Relaxed structures: Si5C4Ge

One point defect at a time was put into Si5C4Ge: C vacancy (site 1 of 4); C vacancy (site 3 of 4). The perfect cell has 30 atoms. Its lattice was held, and the atoms relaxed.

Si5C4Ge (Cm), relaxed in PBE (GPAW):
{"group": "Cm", "cell": {"a": 10.854, "b": 3.187, "c": 8.067, "beta": 119.1}, "sites": [["C", "2a", 0.0075, 0, 0.0261], ["C", "2a", 0.0901, 0.5, 0.3928], ["C", "2a", 0.2112, 0, 0.8099], ["C", "2a", 0.2909, 0.5, 0.1754], ["Ge", "2a", 0.4065, 0, 0.6076], ["Si", "2a", 0.1335, 0.5, 0.6572], ["Si", "2a", 0.1941, 0, 0.0394], ["Si", "2a", 0.2644, 0.5, 0.3909], ["Si", "2a", 0.4088, 0, 0.8956], ["Si", "2a", 0.493, 0.5, 0.2552]]}

A neutral C vacancy (site 1 of 4) in Si5C4Ge (Cm), 30-atom cell, relaxed in PBE (GPAW):
29
Lattice="5.4269 -4.7808 0.009 5.4269 4.7808 0.009 -3.9353 0 7.0425" pbc="T T T"
Si 6.084 -3.223 0.522
Si 6.084 3.223 0.522
Si 5.95 0 0.762
C 2.417 -1.614 1.371
C 7.707 0 1.399
C 2.417 1.614 1.371
Si 2.612 0 2.414
Si 2.612 -3.213 2.463
Si 2.612 3.213 2.463
Ge 4.928 -3.267 2.622
Ge 4.928 3.267 2.622
Ge 4.862 0 2.799
C 2.035 -3.213 4.335
Si 5.582 -1.639 4.292
Si 0.177 0 4.304
C 2.062 0 4.275
Si 5.582 1.639 4.292
C 2.035 3.213 4.335
Si 2.561 -1.601 5.257
Si 2.561 1.601 5.257
Si -2.839 0 5.585
C 4.432 -1.617 5.808
C -0.911 0 5.833
C 4.432 1.617 5.808
Si -0.437 -1.6 6.79
Si -0.437 1.6 6.79
C 1.509 -1.557 6.865
Si 4.917 0 6.852
C 1.509 1.557 6.865

A neutral C vacancy (site 3 of 4) in Si5C4Ge (Cm), 30-atom cell, relaxed in PBE (GPAW):
29
Lattice="5.4269 -4.7808 0.009 5.4269 4.7808 0.009 -3.9353 0 7.0425" pbc="T T T"
Si 6.013 0.021 0.721
Si 6.013 3.166 0.721
Si 6.537 -3.187 0.982
C 2.388 -1.658 1.348
C 7.815 0.065 1.357
Si 2.676 -3.187 2.425
Si 2.413 -0.016 2.387
Si 2.413 3.204 2.387
Ge 4.969 -3.187 2.737
Ge 4.749 0.1 2.673
Ge 4.749 3.087 2.673
C 2.073 -3.187 4.289
Si 5.554 -1.526 4.277
Si 0.127 -0.068 4.268
C 2.02 -0.051 4.313
Si 5.598 1.594 4.308
C 2.02 3.239 4.313
Si 2.539 1.594 5.231
Si 2.562 -1.595 5.308
Si -2.865 0.001 5.3
C 4.463 -1.529 5.792
C -0.964 -0.064 5.783
C 4.464 1.594 5.81
Si -0.495 1.594 6.667
Si -0.406 -1.629 6.81
Si 5.021 0.036 6.819
C 1.5 1.594 6.831
C 1.581 -4.753 6.935
C 1.581 -1.621 6.935
